Crystal record: Ti3Ru4Ni2Al3 (P-3m1)

The starting structure is that of TiRu2Al (Fm-3m), with 1/3 of the Ru replaced by Ni in one ordered arrangement.

VASP relaxed the cell in r2SCAN, with PBE PAW potentials (Al, Ti_sv, Ni, Ru_pv), a 450 eV cutoff, Gaussian smearing of 0.1 eV. That geometry also served for the hybrid HSE06 (VASP). A copy was also relaxed with PBEsol (VASP) and the machine-learned potential PET-OMat-S.

Computing times, on virtual CPUs of a shared Intel Xeon server
Method | k-points | One run
r2SCAN (VASP) | 8×8×3 | not given
r2SCAN (GPAW) | 8×8×3 | 11 min on 8 CPUs
PBEsol (VASP) | 8×8×3 | not given
OFR2 (VASP) | 8×8×3 | not given
LAK (VASP) | 8×8×3 | not given
HSE06 (VASP) | 8×8×4 | not given
PET-OMat-S | n/a | under 1 s on 1 CPU
One run is the wall time to compute the 12-atom cell from scratch, at fixed geometry with those k-points, plus any analysis of its bands, orbitals and charges, which differs between methods. HSE06 (VASP) takes its exact exchange from every second k-point along each axis.

The properties listed below are for a state with no moment on Ni. HSE06 tends to make a metal's bands too wide and its moments too large, so a GGA is often nearer to measurement. The density of states is a broadened average over interpolated bands, and can be 20% or more from the value at the Fermi level itself.

The crystal is trigonal, P-3m1 (No. 164), with a = 4.236 Å, c = 10.366 Å. Its sites are Al 2d (1/3, 2/3, 0.1676), 1b (0, 0, 1/2); Ti 1a (0, 0, 0), 2d (2/3, 1/3, 0.3335); Ni 2c (0, 0, 0.2506); Ru 2d (2/3, 1/3, 0.0852), 2d (1/3, 2/3, 0.4140).

Property | r2SCAN | HSE06 | PBEsol | PET-OMat-S
Formation energy (eV/atom) | −0.813 | n/a | −0.732 | −0.741
Volume per atom (Å³) | 13.42 | n/a | 13.23 | 13.64
Bulk modulus (GPa) | n/a | n/a | n/a | 194
Density of states within 0.4 eV of E_F (states/eV per atom) | 0.47 | 0.35 | 0.48 | n/a

It has no band gap in r2SCAN, and the states at the Fermi level are mainly Ni d, Ru d and Ti d. It has none in HSE06 either.

At 0 K, PET-OMat-S finds no imaginary vibration in a supercell of 48 atoms. In r2SCAN another ordering, of space group P-3m1, lies 8 meV/atom lower.